Relaxed structures: AuAlSb4O12

One point defect at a time was put into AuAlSb4O12: Sb vacancy (site 1 of 2); Al-on-Sb antisite (site 1 of 2). The perfect cell has 36 atoms. Its lattice was held, and the atoms relaxed.

A neutral Sb vacancy (site 1 of 2) in AuAlSb4O12 (P2/m), 36-atom cell, relaxed in PBE:
35
Lattice="-5.2369 0 -4.552 -5.2577 0 4.5907 0 9.3421 0" pbc="T T T"
O -5.946 8.07 -3.657
O -6.188 4.78 -3.497
O -3.776 2.963 -3.162
O -6.31 1.885 -3.053
Sb -7.404 7.717 -2.471
Sb -2.883 1.464 -2.169
Sb -5.457 3.488 -2.205
Sb -7.946 1.427 -2.071
O -1.846 9.298 -1.387
O -6.762 6.307 -1.273
O -4.239 7.783 -1.192
O -6.866 9.251 -1.133
O -4.448 1.31 -0.982
O -1.867 2.998 -1.003
O -7.122 3.235 -1.025
O -4.444 4.626 -0.967
Al -5.138 9.019 -0.318
Al -10.155 8.999 -0.146
Au -2.679 4.567 0.047
Au -7.852 4.861 0.01
O -5.932 7.878 1.022
O -8.718 6.296 1.062
O -3.387 6.269 1.114
O -8.739 9.3 1.09
O -6.045 4.724 1.301
O -3.245 9.252 1.29
O -6.475 1.837 1.361
O -3.793 2.734 1.464
Sb -5.141 6.394 2.153
Sb -7.988 7.742 2.215
Sb -5.437 3.112 2.433
O -6.789 6.541 3.202
O -4.522 4.737 3.323
O -4.144 7.723 3.272
O -4.461 1.318 3.562

A neutral Al-on-Sb antisite (site 1 of 2) in AuAlSb4O12 (P2/m), 36-atom cell, relaxed in PBE:
36
Lattice="-5.2369 0 -4.552 -5.2577 0 4.5907 0 9.3421 0" pbc="T T T"
Al -5.289 0.289 -4.227
O -6.008 8.107 -3.583
O -6.264 1.599 -3.262
O -5.976 4.676 -3.253
O -3.764 2.839 -3.175
Al -5.04 6.121 -2.176
Sb -8.02 1.396 -2.093
Sb -2.772 1.535 -2.123
Sb -5.407 3.143 -2.147
O -6.625 6.489 -1.444
O -1.885 0.022 -1.237
O -4.466 4.639 -1.166
O -4.298 7.758 -1.246
O -7.081 2.905 -1.094
O -6.968 9.277 -1.144
O -4.516 1.378 -1.036
O -1.803 3.013 -1.024
Al -5.228 9.038 -0.298
Au -7.915 4.779 0.05
Au -2.594 4.656 0.052
O -3.436 6.31 1.03
O -6.041 7.906 1.048
O -8.79 0.075 1.196
O -3.425 9.293 1.229
O -6.037 4.724 1.281
O -8.854 6.389 1.294
O -6.39 1.781 1.357
O -3.74 2.748 1.407
Sb -2.368 7.752 2.068
Sb -5.136 6.329 2.202
Sb -7.882 7.856 2.189
Sb -5.389 3.129 2.399
O -6.783 6.603 3.231
O -4.032 7.586 3.224
O -4.505 4.702 3.332
O -4.536 1.433 3.581
